Relaxed structures: AlB3P3As

In AlB3P3As, every P atom was replaced by N or Sb. Each began in the structure of AlB3P3As, and the atoms and the lattice relaxed within its symmetry.

AlB3P3As (Pm), relaxed in optB88-vdW (VASP):
{"group": "Pm", "cell": {"a": 5.705, "b": 3.402, "c": 5.986, "beta": 90.33}, "sites": [["Al", "1b", 0.4895, 0.5, 0.3252], ["As", "1b", 0.6374, 0.5, 0.6914], ["B", "1a", 0.4978, 0, 0.8428], ["B", "1a", 0.9929, 0, 0.1591], ["B", "1b", 0.0129, 0.5, 0.6767], ["P", "1a", 0.1372, 0, 0.8374], ["P", "1a", 0.6457, 0, 0.1327], ["P", "1b", 0.0866, 0.5, 0.3346]]}

AlB3Sb3As (Pm), relaxed in PBEsol (our DFT code):
{"group": "Pm", "cell": {"a": 6.232, "b": 3.708, "c": 6.618, "beta": 90.3}, "sites": [["Al", "1b", 0.501, 0.5, 0.6429], ["As", "1b", 0.6394, 0.5, 0.3066], ["B", "1a", 0.0025, 0, 0.8438], ["B", "1a", 0.5117, 0, 0.1819], ["B", "1b", 0.982, 0.5, 0.3245], ["Sb", "1a", 0.1325, 0, 0.1706], ["Sb", "1a", 0.6421, 0, 0.8686], ["Sb", "1b", 0.0888, 0.5, 0.6612]]}

AlB3Sb3As (Pm), relaxed in optB88-vdW (VASP):
{"group": "Pm", "cell": {"a": 6.32, "b": 3.773, "c": 6.684, "beta": 90.18}, "sites": [["Al", "1b", 0.5015, 0.5, 0.6453], ["As", "1b", 0.6386, 0.5, 0.3088], ["B", "1a", 0.0019, 0, 0.8427], ["B", "1a", 0.5119, 0, 0.1809], ["B", "1b", 0.9816, 0.5, 0.3245], ["Sb", "1a", 0.1317, 0, 0.1704], ["Sb", "1a", 0.6416, 0, 0.8661], ["Sb", "1b", 0.0913, 0.5, 0.6614]]}
